Orthorhombic IrNiSi2 from first principles

The starting structure is that of NiSi (Pmmn), with 1/2 of the Ni replaced by Ir in one ordered arrangement.

Quantum ESPRESSO relaxed the cell in PBEsol, with GBRV 1.5 ultrasoft PBEsol pseudopotentials, cutoffs of 45 Ry for the orbitals and 360 Ry for the density, and Gaussian smearing of 0.1 eV. A copy was also relaxed with the machine-learned potential SevenNet-0.

Computing times, on virtual CPUs of a shared server
Method | k-points | One run
PBEsol (Quantum ESPRESSO) | 12×10×7 | 2.1 min on 2 CPUs
SevenNet-0 | n/a | under 1 s on 1 CPU
One run is the wall time to compute the 4-atom cell from scratch, at fixed geometry with those k-points, plus any analysis of its bands, orbitals and charges, which differs between methods.

The density of states is a broadened average over interpolated bands, and can be 20% or more from the value at the Fermi level itself. The properties listed below are for a state with no moment on Ni. The Fermi velocity is from interpolated bands, which at times puts it 10 to 20% too low.

The crystal is orthorhombic, Pmm2 (No. 25), with a = 2.903 Å, b = 3.468 Å, c = 4.929 Å. Its sites are Si 1a (0, 0, 0.165), 1d (1/2, 1/2, 0.853); Ni 1d (1/2, 1/2, 0.319); Ir 1a (0, 0, 0.663).

Formation energy (eV/atom): PBEsol gives −0.582, SevenNet-0 gives −0.568
Volume per atom (Å³): PBEsol gives 12.41, SevenNet-0 gives 12.79
Bulk modulus (GPa): SevenNet-0 gives 230
Density of states at E_F (states/eV per atom): PBEsol gives 0.29
Mean Fermi velocity (10⁵ m/s): PBEsol gives 5.4

It has no band gap in PBEsol, and the states at the Fermi level are mainly Ir d and Ni d.

At 0 K, SevenNet-0 finds no imaginary vibration in a supercell of 64 atoms.